Relaxed structures: YSc4InN6

Biaxial strain was applied to YSc4InN6 in the (100) plane. Positive strain is tensile. Indices refer to the conventional cell of the ordered crystal (Cm). The atoms and the rest of the lattice relaxed, so that the only stress is the imposed one.

YSc4InN6 (Cm), relaxed in r2SCAN (VASP):
{"group": "Cm", "cell": {"a": 14.175, "b": 3.262, "c": 6.512, "beta": 103.05}, "sites": [["In", "2a", 0.3312, 0, 0.6683], ["N", "2a", 0.0006, 0.5, 0.239], ["N", "2a", 0.0051, 0.5, 0.7658], ["N", "2a", 0.1671, 0, 0.5838], ["N", "2a", 0.1679, 0, 0.0835], ["N", "2a", 0.3285, 0.5, 0.4019], ["N", "2a", 0.3327, 0.5, 0.926], ["Sc", "2a", 0.0009, 0, 0.0029], ["Sc", "2a", 0.1675, 0.5, 0.8372], ["Sc", "2a", 0.1685, 0.5, 0.3309], ["Sc", "2a", 0.331, 0, 0.16], ["Y", "2a", 0.4989, 0.5, 0.5005]]}

YSc4InN6 (Cm), relaxed in PBEsol (VASP):
{"group": "Cm", "cell": {"a": 14.076, "b": 3.239, "c": 6.462, "beta": 103.01}, "sites": [["In", "2a", 0.3313, 0, 0.6681], ["N", "2a", 0.001, 0.5, 0.239], ["N", "2a", 0.0061, 0.5, 0.7665], ["N", "2a", 0.1666, 0, 0.5834], ["N", "2a", 0.1678, 0, 0.0836], ["N", "2a", 0.3285, 0.5, 0.4002], ["N", "2a", 0.333, 0.5, 0.9272], ["Sc", "2a", 0.0011, 0, 0.0035], ["Sc", "2a", 0.1673, 0.5, 0.837], ["Sc", "2a", 0.1679, 0.5, 0.3308], ["Sc", "2a", 0.3307, 0, 0.1598], ["Y", "2a", 0.4986, 0.5, 0.5008]]}

YSc4InN6 (Cm), -1% biaxial strain in the (100) plane, relaxed in r2SCAN (VASP):
{"group": "Cm", "cell": {"a": 14.264, "b": 3.23, "c": 6.447, "beta": 102.83}, "sites": [["In", "2a", 0.3308, 0, 0.6677], ["N", "2a", 0.0007, 0.5, 0.2388], ["N", "2a", 0.006, 0.5, 0.7667], ["N", "2a", 0.1667, 0, 0.5834], ["N", "2a", 0.1684, 0, 0.0841], ["N", "2a", 0.3287, 0.5, 0.4032], ["N", "2a", 0.3329, 0.5, 0.9251], ["Sc", "2a", 0.001, 0, 0.0028], ["Sc", "2a", 0.1672, 0.5, 0.8367], ["Sc", "2a", 0.1683, 0.5, 0.3311], ["Sc", "2a", 0.3307, 0, 0.1598], ["Y", "2a", 0.4988, 0.5, 0.5006]]}

YSc4InN6 (Cm), -1% biaxial strain in the (100) plane, relaxed in PBEsol (VASP):
{"group": "Cm", "cell": {"a": 14.162, "b": 3.207, "c": 6.397, "beta": 102.79}, "sites": [["In", "2a", 0.3308, 0, 0.6675], ["N", "2a", 0.0011, 0.5, 0.2389], ["N", "2a", 0.0071, 0.5, 0.7675], ["N", "2a", 0.1661, 0, 0.583], ["N", "2a", 0.1684, 0, 0.0842], ["N", "2a", 0.3287, 0.5, 0.4016], ["N", "2a", 0.3333, 0.5, 0.9263], ["Sc", "2a", 0.0012, 0, 0.0032], ["Sc", "2a", 0.1669, 0.5, 0.8363], ["Sc", "2a", 0.1677, 0.5, 0.331], ["Sc", "2a", 0.3303, 0, 0.1595], ["Y", "2a", 0.4984, 0.5, 0.5009]]}

YSc4InN6 (Cm), +1% biaxial strain in the (100) plane, relaxed in r2SCAN (VASP):
{"group": "Cm", "cell": {"a": 14.091, "b": 3.295, "c": 6.577, "beta": 103.28}, "sites": [["In", "2a", 0.3316, 0, 0.6689], ["N", "2a", 0.0006, 0.5, 0.2392], ["N", "2a", 0.0043, 0.5, 0.7649], ["N", "2a", 0.1675, 0, 0.0829], ["N", "2a", 0.1677, 0, 0.5842], ["N", "2a", 0.3284, 0.5, 0.4004], ["N", "2a", 0.3326, 0.5, 0.9271], ["Sc", "2a", 0.0008, 0, 0.0032], ["Sc", "2a", 0.1678, 0.5, 0.8379], ["Sc", "2a", 0.1686, 0.5, 0.3306], ["Sc", "2a", 0.3311, 0, 0.1603], ["Y", "2a", 0.499, 0.5, 0.5005]]}

YSc4InN6 (Cm), +1% biaxial strain in the (100) plane, relaxed in PBEsol (VASP):
{"group": "Cm", "cell": {"a": 13.994, "b": 3.271, "c": 6.527, "beta": 103.23}, "sites": [["In", "2a", 0.3317, 0, 0.6688], ["N", "2a", 0.0009, 0.5, 0.2392], ["N", "2a", 0.0052, 0.5, 0.7655], ["N", "2a", 0.1671, 0, 0.5837], ["N", "2a", 0.1674, 0, 0.0829], ["N", "2a", 0.3284, 0.5, 0.3985], ["N", "2a", 0.3329, 0.5, 0.9283], ["Sc", "2a", 0.001, 0, 0.0037], ["Sc", "2a", 0.1676, 0.5, 0.8378], ["Sc", "2a", 0.1681, 0.5, 0.3305], ["Sc", "2a", 0.331, 0, 0.1601], ["Y", "2a", 0.4988, 0.5, 0.5008]]}

YSc4InN6 (Cm), +2% biaxial strain in the (100) plane, relaxed in r2SCAN (VASP):
{"group": "Cm", "cell": {"a": 14.011, "b": 3.327, "c": 6.643, "beta": 103.5}, "sites": [["In", "2a", 0.3319, 0, 0.6697], ["N", "2a", 0.0007, 0.5, 0.2395], ["N", "2a", 0.0036, 0.5, 0.7639], ["N", "2a", 0.1671, 0, 0.0822], ["N", "2a", 0.1682, 0, 0.5845], ["N", "2a", 0.3283, 0.5, 0.3985], ["N", "2a", 0.3325, 0.5, 0.9282], ["Sc", "2a", 0.0006, 0, 0.0035], ["Sc", "2a", 0.1681, 0.5, 0.8387], ["Sc", "2a", 0.1687, 0.5, 0.3302], ["Sc", "2a", 0.3313, 0, 0.1606], ["Y", "2a", 0.4991, 0.5, 0.5004]]}

YSc4InN6 (Cm), +2% biaxial strain in the (100) plane, relaxed in PBEsol (VASP):
{"group": "Cm", "cell": {"a": 13.917, "b": 3.304, "c": 6.591, "beta": 103.45}, "sites": [["In", "2a", 0.332, 0, 0.6696], ["N", "2a", 0.001, 0.5, 0.2394], ["N", "2a", 0.0044, 0.5, 0.7645], ["N", "2a", 0.167, 0, 0.0821], ["N", "2a", 0.1677, 0, 0.5838], ["N", "2a", 0.3283, 0.5, 0.3965], ["N", "2a", 0.3327, 0.5, 0.9294], ["Sc", "2a", 0.0008, 0, 0.0041], ["Sc", "2a", 0.1679, 0.5, 0.8389], ["Sc", "2a", 0.1682, 0.5, 0.3303], ["Sc", "2a", 0.3311, 0, 0.1605], ["Y", "2a", 0.4989, 0.5, 0.5008]]}

YSc4InN6 (Cm), +2% biaxial strain in the (100) plane, other dimensions held, relaxed in r2SCAN (VASP):
{"group": "Cm", "cell": {"a": 14.19, "b": 3.327, "c": 6.643, "beta": 103.3}, "sites": [["In", "2a", 0.3314, 0, 0.6693], ["N", "2a", 0.0007, 0.5, 0.2393], ["N", "2a", 0.0042, 0.5, 0.7644], ["N", "2a", 0.1675, 0, 0.0828], ["N", "2a", 0.1677, 0, 0.5844], ["N", "2a", 0.3283, 0.5, 0.3999], ["N", "2a", 0.3324, 0.5, 0.9274], ["Sc", "2a", 0.0009, 0, 0.0035], ["Sc", "2a", 0.1678, 0.5, 0.8382], ["Sc", "2a", 0.1689, 0.5, 0.3305], ["Sc", "2a", 0.3311, 0, 0.1601], ["Y", "2a", 0.4991, 0.5, 0.5003]]}

YSc4InN6 (Cm), +2% biaxial strain in the (100) plane, other dimensions held, relaxed in PBEsol (VASP):
{"group": "Cm", "cell": {"a": 14.09, "b": 3.304, "c": 6.591, "beta": 103.26}, "sites": [["In", "2a", 0.3314, 0, 0.6692], ["N", "2a", 0.001, 0.5, 0.2393], ["N", "2a", 0.0051, 0.5, 0.7651], ["N", "2a", 0.1672, 0, 0.5837], ["N", "2a", 0.1674, 0, 0.0827], ["N", "2a", 0.3283, 0.5, 0.3979], ["N", "2a", 0.3327, 0.5, 0.9287], ["Sc", "2a", 0.0011, 0, 0.0041], ["Sc", "2a", 0.1676, 0.5, 0.8382], ["Sc", "2a", 0.1684, 0.5, 0.3305], ["Sc", "2a", 0.3309, 0, 0.1599], ["Y", "2a", 0.4989, 0.5, 0.5007]]}
